Ta3Se4 (P63/m)

The starting structure is a calculated one, made by putting other elements into a structure from the Materials Project or the Crystallography Open Database and relaxing it with the learned potential PET-OMat.

Method
Structure relaxed by r2SCAN in the program VASP. Also run on that structure: the hybrid HSE06 (VASP). Relaxed separately: PBEsol (VASP) and the machine-learned potential PET-OMat-S.

Computing times, on virtual CPUs of a shared Intel Xeon server
Method | k-points | One run
r2SCAN (VASP) | 4×4×9 | not given
r2SCAN (GPAW) | 4×4×9 | 11 min on 8 CPUs
PBEsol (VASP) | 4×4×9 | not given
r2SCAN-L (VASP) | 4×4×9 | not given
SCAN+rVV10 (VASP) | 4×4×9 | not given
HSE06 (VASP) | 4×4×10 | not given
PET-OMat-S | n/a | under 1 s on 1 CPU
One run is the wall time to compute the 14-atom cell from scratch, at fixed geometry with those k-points, plus any analysis of its bands, orbitals and charges, which differs between methods. HSE06 (VASP) takes its exact exchange from every second k-point along each axis.

HSE06 tends to make a metal's bands too wide and its moments too large, so a GGA is often nearer to measurement. The density of states is a broadened average over interpolated bands, and can be 20% or more from the value at the Fermi level itself.

Properties
Property | Method and value
Formation energy (eV/atom) | r2SCAN gives −0.829, PBEsol gives −0.766, PET-OMat-S gives −0.725
Volume per atom (Å³) | r2SCAN gives 21.79, PBEsol gives 21.08, PET-OMat-S gives 22.00
Bulk modulus (GPa) | PBEsol gives 90, PET-OMat-S gives 75
Density of states within 0.4 eV of E_F (states/eV per atom) | r2SCAN gives 0.37, HSE06 gives 0.25, PBEsol gives 0.36
Shear modulus (GPa) | PBEsol gives 52, PET-OMat-S gives 44
Debye temperature from elasticity (K) | PBEsol gives 278, PET-OMat-S gives 257
Highest phonon at Γ (cm⁻¹) | PBEsol gives 263, PET-OMat-S gives 254

It has no band gap in r2SCAN, and the states at the Fermi level are mainly Ta d. It has none in HSE06 either.

Stability
At 0 K, PBEsol finds no imaginary vibration at the zone centre.

Structure
Hexagonal, P63/m (No. 176), with a = 10.120 Å, c = 3.440 Å
Se 2d (2/3, 1/3, 1/4), 6h (0.2779, 0.3412, 1/4)
Ta 6h (0.1035, 0.4863, 1/4)